Computed properties of Y3LuZn2In2 (P-4m2)

Y3LuZn2In2 was built from Y2ZnIn (Fm-3m) by replacing 25% of the Y by Lu in an ordered pattern.

The geometry is from PBEsol (420 eV cutoff) under symmetry constraints. Values from the machine-learned potential PET-OMat-S and r2SCAN follow a separate relaxation.

Computing times, on virtual CPUs of a shared Intel Xeon server
Method | k-points | One run
PBEsol | 7×7×5 | 1.7 min on 1 CPU
r2SCAN | 7×7×5 | 1.9 min on 1 CPU
PET-OMat-S | n/a | under 1 s on 1 CPU
One run is the wall time to compute the 8-atom cell from scratch, at fixed geometry with those k-points, plus any analysis of its bands, orbitals and charges, which differs between methods.

The density of states is a broadened average over interpolated bands, and can be 20% or more from the value at the Fermi level itself.

Property | PBEsol | PET-OMat-S | r2SCAN
Formation energy (eV/atom) | −0.436 | −0.427 | −0.494
Volume per atom (Å³) | 23.41 | 24.46 | 24.22
Bulk modulus (GPa) | 68 | 59 | 66
Density of states within 0.4 eV of E_F (states/eV per atom) | 0.67 | n/a | 0.60
Shear modulus (GPa) | 35 | 29 | 36
Debye temperature from elasticity (K) | 258 | 235 | 262

It has no band gap in PBEsol, and the states at the Fermi level are mainly Y d.

At 0 K, PBEsol finds no imaginary vibration at the zone centre.

The crystal is tetragonal (P-4m2). Its primitive cell in extended XYZ format, in Å:
8
Lattice="-2.5458 3.6003 2.5458 -2.5458 -3.6003 2.5458 5.1091 0 5.1091" pbc="T T T"
Zn 0.033 0 0.033
Zn -0.024 0 5.068
Lu 0.004 -1.8 2.55
Y 2.559 1.8 5.105
Y 2.559 -1.8 5.105
Y 0.004 1.8 2.55
In 2.532 0 2.532
In -2.524 0 2.568